Computed properties of CsKGe2Cl6 (P4/mmm)

CsKGe2Cl6 was derived from CsKSn2I6 (P4/mmm; itself made from CsPbI3 by substitution) by replacing I by Cl, then replacing Sn by Ge.

Method
We optimised the atoms and lattice with plane-wave PBEsol in VASP, keeping the symmetry. We then ran the hybrid HSE06@PBE (GPAW) on the result. For comparison we relaxed it with the machine-learned potential PET-OMat-S+D3(BJ).

Computing times, on virtual CPUs of a shared server
Method | k-points | One run
PBEsol (VASP) | 5×5×2 | not given
HSE06@PBE (GPAW) | 3×3×1 | 63 s on 2 CPUs
PET-OMat-S+D3(BJ) | n/a | under 1 s on 1 CPU
One run is the wall time to compute the 10-atom cell from scratch, at fixed geometry with those k-points, plus any analysis of its bands, orbitals and charges, which differs between methods.

A machine-learned potential finds that this structure, once disturbed, distorts and gains at least 39 meV per atom.

Properties
Property | Method and value
Band gap (eV) | PBEsol gives 0.53, HSE06@PBE gives 1.15
Formation energy (eV/atom) | PBEsol gives −1.348, PET-OMat-S+D3(BJ) gives −1.576
Volume per atom (Å³) | PBEsol gives 27.90, PET-OMat-S+D3(BJ) gives 28.78
Harmonic-mean electron mass (m_e) | PBEsol gives 0.124
Harmonic-mean hole mass (m_e) | PBEsol gives 0.06

In PBEsol the gap is direct; the valence edge is mainly Cl p and Ge s; the conduction edge is mainly Ge p.

Stability
At 0 K, PET-OMat-S+D3(BJ) finds it unstable, with imaginary vibration at the zone centre (down to 109i cm⁻¹).

Structure
The crystal is tetragonal (P4/mmm). Its primitive cell in fractional coordinates:
a, b, c = 5.178, 5.178, 10.406 Å; α, β, γ = 90°, 90°, 90°
K 0.5 0.5 0
Ge 0 0 0.7529
Ge 0 0 0.2471
Cl 0 0.5 0.7578
Cl 0.5 0 0.7578
Cl 0 0 0
Cl 0 0.5 0.2422
Cl 0.5 0 0.2422
Cl 0 0 0.5
Cs 0.5 0.5 0.5

Ge has 6 Cl at 2.57 to 2.63 Å.